Magnetic moments of Tm2Mn3Sb3O14 (C2/m)

The starting structure is Materials Project mp-1216807.

VASP relaxed the atoms and the lattice in PBE+U, with PBE PAW potentials (O, Mn_pv, Sb, Tm_3), a 520 eV cutoff, Gaussian smearing of 0.05 eV, U = 3.9 eV on Mn d and 4×4×4 k-points along the computed cell's own vectors. r2SCAN was run once at that geometry, with no U, from the same starting spins. The spins are collinear and spin–orbit coupling is left out, so no moment has an orbital part. An atom's moment is the part within a sphere round it, so the atoms' moments needn't add up to the cell's. In a test, such moments on V to Ni lay typically 0.2 to 0.4 μB from measured ordered moments. In a test, a search of spin orders like the one below ended with antiparallel spins for three in four known antiferromagnets, and with parallel ones for seven in eight ferromagnets.

Computing times, on virtual CPUs of a shared Intel Xeon server
Method | k-points | Work | Runs | Total CPU time
PBE+U (VASP) | 4×4×4 | 1 cell of 22 atoms, relaxed | 6 | 2.2 h
r2SCAN (VASP) | 4×4×4 | 1 cell of 22 atoms, fixed geometry | 1 | 58 min
A total includes any relaxation, mostly from another method's geometry, and further runs for band edges, spin states, other properties or references, whose cells and meshes can differ.

The 4f electrons of Tm are frozen in the core, as in Tm³⁺, so no computed moment includes theirs. By Hund's rules the free ion has 7 μB, from spin and orbit together, and a crystal's field can lower that. The PBE+U formation energy is against the pure elements, each relaxed by the same method but with no U on Mn. It includes the fitted corrections of Wang et al. (2021) that the Materials Project uses: −0.687 eV for each O and −1.668 eV for each Mn. In a test on known compounds, such values lay typically 0.05 eV per atom from measured enthalpies, and over 0.18 in one case of ten. It doesn't show whether the crystal is stable against other compounds.

The crystal is monoclinic, C2/m (No. 12), with a = 12.268 Å, b = 7.315 Å, c = 7.243 Å, β = 123.8°. These and the sites are of the conventional cell, and the computed one has 22 atoms.

Element | Site | Position | Spin moment in PBE+U, without the 4f electrons of Tm (μB) | Spin moment in r2SCAN, without the 4f electrons of Tm (μB)
O | 4i | 0.1211, 0, 0.8740 | 0.00 | 0.00
O | 4i | 0.4057, 0, 0.1445 | 0.04 | 0.05
O | 4i | 0.1704, 0, 0.4352 | 0.00 | 0.00
O | 8j | 0.3707, 0.1974, 0.4070 | −0.04 | −0.03
O | 8j | 0.1239, 0.2923, 0.1732 | 0.01 | 0.02
Mn | 2d | 0, 1/2, 1/2 | 3.85 | 3.74
Mn | 2a | 0, 0, 0 | 4.64 | 4.57
Mn | 2c | 0, 0, 1/2 | −4.66 | −4.59
Sb | 2b | 0, 1/2, 0 | 0.01 | 0.01
Sb | 4f | 1/4, 1/4, 1/2 | 0.01 | 0.01
Tm | 4e | 1/4, 1/4, 0 | 0.01 | 0.01

Property | Method and value
Net spin moment of the 22-atom cell, without the 4f electrons of Tm | PBE+U gives 4.00 μB, r2SCAN gives 4.00 μB
Formation energy | PBE+U gives −2.481 eV/atom
Volume | PBE+U gives 12.28 Å³ per atom

In PBE+U the state given has antiparallel spins that don't cancel, and a gap at the computed k-points. Its spins started with sizes of 5 μB on Mn. The crystal was first relaxed from a start with parallel spins, and two other patterns of signs were then tried at that geometry. The lower lay 1 meV per atom of Mn below the first state, so it was relaxed in its turn and is the one given. The first had parallel spins, with a net moment of 14.00 μB for this cell. So small a difference leaves the true order open. The relaxation kept the symmetry of the atoms and their starting spins. Any distortions of under 0.02 Å were then averaged out.